Relaxed structures: Pb2PF

Films of Pb2PF with (11-20) faces were cut to different thicknesses. Each has the bulk's composition, and bare surfaces. Indices refer to the conventional cell of the ordered crystal (R-3m). On the cubic axes of the simpler crystal in which F and P aren't told apart, (11-20) is of the type {110}. The in-plane lattice was held at the bulk's, and all atoms relaxed.

Pb2PF (R-3m), relaxed in PBE (GPAW):
{"group": "R-3m", "cell": {"a": 4.162, "c": 18.773}, "sites": [["F", "3a", 0, 0, 0], ["P", "3b", 0, 0, 0.5], ["Pb", "6c", 0, 0, 0.2518]]}

The (11-20) surface of Pb2PF (R-3m), 4.2 Å film, relaxed in PBE (GPAW):
8
Lattice="6.7024 -0.0013 0 -2.583 6.7299 0 0 0 15.0816" pbc="T T F"
Pb 1.135 1.458 6.338
Pb 2.985 5.271 6.338
P 3.351 -0.001 7.018
F -1.291 3.365 7.262
F 0 0 7.819
P 2.06 3.364 8.063
Pb 4.276 1.906 8.744
Pb -0.157 4.823 8.744

The (11-20) surface of Pb2PF (R-3m), 6.2 Å film, relaxed in PBE (GPAW):
12
Lattice="6.7024 -0.0013 0 -2.583 6.7299 0 0 0 17.1632" pbc="T T F"
P 3.351 -0.001 6.433
Pb 1.173 1.573 6.572
Pb 2.947 5.155 6.572
F -1.291 3.365 7.026
F 0 0 8.582
Pb 4.404 1.716 8.582
P 2.06 3.364 8.582
Pb -0.284 5.013 8.582
F -1.291 3.365 10.137
Pb 1.173 1.573 10.591
Pb 2.947 5.155 10.591
P 3.351 -0.001 10.73

The (11-20) surface of Pb2PF (R-3m), 8.3 Å film, relaxed in PBE (GPAW):
16
Lattice="6.7024 -0.0013 0 -2.583 6.7299 0 0 0 19.2448" pbc="T T F"
Pb 1.12 1.592 6.366
Pb 2.999 5.137 6.366
P 3.351 -0.001 6.67
F -1.291 3.365 6.958
F 0 0 7.753
P 2.06 3.364 8.272
Pb 4.401 1.732 8.519
Pb -0.282 4.996 8.519
Pb 1.01 1.631 10.726
Pb 3.11 5.097 10.726
P 3.351 -0.001 10.973
F -1.291 3.365 11.492
F 0 0 12.286
P 2.06 3.364 12.574
Pb 4.291 1.772 12.878
Pb -0.171 4.957 12.878
